Relaxed structures: WMoN2

In WMoN2, one N atom in 16 (next to 2 Mo and 4 W) was replaced by C or O. All runs used one cell of 32 atoms, in which the atoms and the lattice relaxed.

C substituting for N (next to 2 Mo and 4 W) in WMoN2 (Pmm2), 1 in 16, relaxed in PBEsol (VASP):
{"group": "Fmm2", "cell": {"a": 11.376, "b": 11.401, "c": 9.898}, "sites": [["C", "4a", 0, 0, 0.7075], ["Mo", "8d", 0.1244, 0, 0.8765], ["Mo", "8d", 0.1251, 0, 0.3767], ["Mo", "16e", 0.1252, 0.2498, 0.3768], ["N", "4a", 0, 0, 0.2065], ["N", "8b", 0.25, 0.25, 0.2071], ["N", "8c", 0, 0.125, 0.9606], ["N", "8c", 0, 0.1257, 0.4597], ["N", "8c", 0, 0.2492, 0.2058], ["N", "8d", 0.25, 0, 0.7061], ["N", "16e", 0.2497, 0.1248, 0.9597], ["W", "16e", 0.1243, 0.1248, 0.6237], ["W", "16e", 0.1252, 0.125, 0.1233]]}

O substituting for N (next to 2 Mo and 4 W) in WMoN2 (Pmm2), 1 in 16, relaxed in PBEsol (VASP):
{"group": "Fmm2", "cell": {"a": 11.362, "b": 11.487, "c": 9.889}, "sites": [["Mo", "8c", 0, 0.1239, 0.8721], ["Mo", "8c", 0, 0.1303, 0.3646], ["Mo", "16e", 0.2478, 0.1241, 0.3722], ["N", "4a", 0, 0, 0.0426], ["N", "8b", 0.25, 0.25, 0.0436], ["N", "8c", 0, 0.2459, 0.5437], ["N", "8d", 0.1224, 0, 0.2902], ["N", "8d", 0.1249, 0, 0.789], ["N", "8d", 0.2489, 0, 0.5441], ["N", "16e", 0.1263, 0.2484, 0.7896], ["O", "4a", 0, 0, 0.5489], ["W", "16e", 0.1252, 0.1246, 0.1278], ["W", "16e", 0.1283, 0.1275, 0.6306]]}
